Relaxed structures: Sc4In3N7

In Sc4In3N7, one In atom in 6 (site 2 of 2) was replaced by Si, Zn or Ge. All runs used one cell of 28 atoms, in which the atoms and the lattice relaxed.

Si substituting for In (site 2 of 2) in Sc4In3N7 (Immm), 1 in 6, relaxed in r2SCAN:
28
Lattice="3.1972 4.5384 0 3.1974 -4.5386 0 -1.5986 -2.2692 -11.1367" pbc="T T T"
N 1.593 -4.54 -11.105
In 1.599 -2.269 -11.123
N 1.604 0.002 -11.105
In 1.599 2.269 -11.13
N 0 -2.297 -9.456
N 3.198 -2.241 -9.456
Sc 0 0 -9.518
Sc 3.197 0 -9.542
Sc 1.599 -2.269 -7.941
Sc 1.599 2.269 -7.94
N 1.717 -4.539 -7.838
N 1.48 0.001 -7.838
N 3.197 -2.586 -6.39
N 0 -1.952 -6.39
Si 0 0 -6.405
In 3.197 0 -6.395
N 1.473 0 -4.938
N 4.921 0 -4.938
In 1.599 -2.269 -4.777
In 1.599 2.269 -4.776
Sc 0 0 -3.199
Sc 3.197 0 -3.152
N 3.198 -2.245 -3.133
N 3.197 2.245 -3.133
N 1.603 0.002 -1.697
N 4.791 -0.002 -1.697
Sc 1.599 -2.269 -1.591
Sc 1.599 2.269 -1.586

Si substituting for In (site 2 of 2) in Sc4In3N7 (Immm), 1 in 6, relaxed in PBEsol:
28
Lattice="3.1848 4.521 0 3.1852 -4.5212 0 -1.5924 -2.2605 -11.0772" pbc="T T T"
In 1.593 -2.261 -11.066
In 1.592 2.26 -11.07
N 1.586 -4.523 -11.044
N 1.599 0.002 -11.044
Sc 0 0 -9.47
Sc 3.185 0 -9.481
N 0 -2.289 -9.397
N 3.185 -2.232 -9.397
Sc 1.593 -2.261 -7.9
Sc 1.592 2.26 -7.899
N 1.714 -4.522 -7.807
N 1.471 0.001 -7.807
N 3.185 -2.577 -6.362
N 0 -1.945 -6.362
Si 0 0 -6.373
In 3.185 0 -6.366
N 1.456 0 -4.915
N 4.914 0 -4.915
In 1.593 -2.261 -4.746
In 1.592 2.26 -4.746
Sc 0 0 -3.176
N 3.185 -2.236 -3.101
Sc 3.185 0 -3.14
N 3.185 2.235 -3.101
N 1.598 0.002 -1.699
N 4.772 -0.002 -1.699
Sc 1.593 -2.261 -1.579
Sc 1.592 2.26 -1.576

Zn substituting for In (site 2 of 2) in Sc4In3N7 (Immm), 1 in 6, relaxed in r2SCAN:
28
Lattice="3.2358 4.5455 0 3.2358 -4.5455 0 -1.6179 -2.2728 -11.1972" pbc="T T T"
In 1.618 -2.273 -11.183
In 1.618 2.273 -11.192
Sc 3.236 0 -9.584
N 0 -2.274 -9.516
N 3.236 -2.272 -9.516
Sc 0 0 -9.545
N 1.621 -4.545 -8.089
N 1.615 0 -8.089
Sc 1.618 -2.273 -7.964
Sc 1.618 2.273 -7.966
Zn 0 0 -6.468
N 0 -2.251 -6.427
N 3.236 -2.294 -6.427
In 3.236 0 -6.431
In 1.618 -2.273 -4.804
N 1.621 0 -4.775
N 4.851 0 -4.775
In 1.618 2.273 -4.803
Sc 0 0 -3.251
Sc 3.236 0 -3.2
N 3.236 -2.273 -3.105
N 3.236 2.273 -3.105
N 1.617 0 -1.675
N 4.854 0 -1.675
Sc 1.618 -2.273 -1.603
Sc 1.618 2.273 -1.594
N 3.234 -2.273 0
N 3.237 2.273 0

Zn substituting for In (site 2 of 2) in Sc4In3N7 (Immm), 1 in 6, relaxed in PBEsol:
28
Lattice="3.2223 4.5237 0 3.2224 -4.5238 0 -1.6111 -2.2619 -11.1333" pbc="T T T"
In 1.611 -2.262 -11.118
In 1.611 2.262 -11.128
Sc 0 0 -9.492
Sc 3.222 0 -9.528
N 0 -2.263 -9.449
N 3.223 -2.261 -9.449
N 1.616 -4.524 -8.054
N 1.606 0 -8.054
Sc 1.611 -2.262 -7.918
Sc 1.611 2.262 -7.919
N 3.223 -2.293 -6.394
N 0 -2.231 -6.394
Zn 0 0 -6.445
In 3.222 0 -6.4
In 1.611 -2.262 -4.772
In 1.611 2.262 -4.771
N 1.613 0 -4.748
N 4.832 0 -4.748
Sc 0 0 -3.233
Sc 3.222 0 -3.181
N 3.223 -2.262 -3.072
N 3.222 2.262 -3.072
N 1.61 0 -1.677
N 4.835 0 -1.677
Sc 1.611 -2.262 -1.592
Sc 1.611 2.262 -1.584
N 3.221 -2.262 0.001
N 3.224 2.262 0.001

Ge substituting for In (site 2 of 2) in Sc4In3N7 (Immm), 1 in 6, relaxed in r2SCAN:
28
Lattice="3.2243 4.5513 0 3.2244 -4.5513 0 -1.6121 -2.2756 -11.2261" pbc="T T T"
N 1.607 -4.552 -11.214
In 1.612 -2.276 -11.221
N 1.618 0 -11.214
Sc 0 0 -9.609
Sc 3.224 0 -9.639
N 0 -2.294 -9.542
N 3.225 -2.257 -9.542
N 1.665 -4.551 -8.039
Sc 1.612 -2.276 -8.021
N 1.56 0 -8.039
Sc 1.612 2.276 -8.021
Ge 0 0 -6.479
N 3.225 -2.398 -6.45
N 0 -2.154 -6.45
In 3.224 0 -6.447
In 1.612 -2.276 -4.795
N 1.594 0 -4.823
N 4.854 0 -4.823
In 1.612 2.276 -4.794
Sc 0 0 -3.22
Sc 3.224 0 -3.186
N 3.225 -2.271 -3.125
N 3.224 2.271 -3.125
N 1.615 0.001 -1.686
N 4.834 -0.002 -1.686
Sc 1.612 -2.276 -1.604
Sc 1.612 2.276 -1.597
In 0 0 -0.001

Ge substituting for In (site 2 of 2) in Sc4In3N7 (Immm), 1 in 6, relaxed in PBEsol:
28
Lattice="3.2053 4.5341 0 3.2057 -4.5343 0 -1.6027 -2.267 -11.1422" pbc="T T T"
N 1.598 -4.535 -11.124
In 1.603 -2.267 -11.137
N 1.608 0.001 -11.124
Sc 3.206 0 -9.559
N 0 -2.287 -9.462
N 3.206 -2.248 -9.462
Sc 0 0 -9.539
N 1.667 -4.534 -7.955
Sc 1.603 -2.267 -7.967
N 1.539 0 -7.955
Sc 1.603 2.267 -7.967
N 3.205 -2.438 -6.397
N 0 -2.096 -6.397
Ge 0 0 -6.413
In 3.206 0 -6.412
In 1.603 -2.267 -4.755
N 1.553 0 -4.829
N 4.858 0 -4.829
In 1.603 2.267 -4.754
Sc 0 0 -3.184
Sc 3.206 0 -3.161
N 3.206 -2.256 -3.096
N 3.205 2.256 -3.096
N 1.606 0.001 -1.692
N 4.805 -0.001 -1.692
Sc 1.603 -2.267 -1.59
Sc 1.603 2.267 -1.584
In 0 0 0.001
